Computed properties of Ba2Ag6In (P-3m1)

This crystal was modelled from Sr2Ag6In (P-3m1) by replacing Sr by Ba.

Method
We optimised the atoms and lattice with plane-wave r2SCAN in our DFT code, keeping the symmetry. For comparison we relaxed it with the hybrid HSE06 (our DFT code), PBEsol (our DFT code) and the machine-learned potential PET-MAD-S 1.6.

Computing times, on virtual CPUs of a shared AMD EPYC server
Method | k-points | One run
r2SCAN (our DFT code) | 6×6×5 | 59 s on 1 CPU
PBEsol (our DFT code) | 6×6×5 | 45 s on 1 CPU
r2SCAN-L (VASP) | 6×6×5 | not given
OFR2 (VASP) | 6×6×5 | not given
HSE06 (our DFT code) | 6×6×5 | 52 s on 8 CPUs
PET-MAD-S 1.6 | n/a | under 1 s on 1 CPU
One run is the wall time to compute the 9-atom cell from scratch, at fixed geometry with those k-points, plus any analysis of its bands, orbitals and charges, which differs between methods.

HSE06 tends to make a metal's bands too wide and its moments too large, so a GGA is often nearer to measurement. The density of states is a broadened average over interpolated bands, and can be 20% or more from the value at the Fermi level itself.

Structure
{"space_group": "P-3m1 (No. 164)", "abc_angstrom": [6.408, 6.408, 6.32], "angles": [90, 90, 120], "sites": [["Ba", "2d", 0.3333, 0.6667, 0.1521], ["Ag", "6i", 0.3632, 0.1816, 0.341], ["In", "1a", 0, 0, 0]]}

Properties
Property | r2SCAN | HSE06 | PBEsol | PET-MAD-S 1.6
Formation energy (eV/atom) | −0.211 | −0.198 | −0.178 | −0.201
Volume per atom (Å³) | 24.97 | 25.67 | 23.78 | 24.96
Bulk modulus (GPa) | 49 | 42 | 55 | 46
Density of states within 0.4 eV of E_F (states/eV per atom) | 0.40 | 0.37 | 0.44 | n/a
Shear modulus (GPa) | 13 | 11 | 13 | 12
Debye temperature from elasticity (K) | 147 | 140 | 147 | 142

It has no band gap in r2SCAN. It has none in HSE06 either.

Stability
At 0 K, PBEsol finds no imaginary vibration at the zone centre, though PET-MAD-S 1.6 finds a vibration that is very soft or unstable.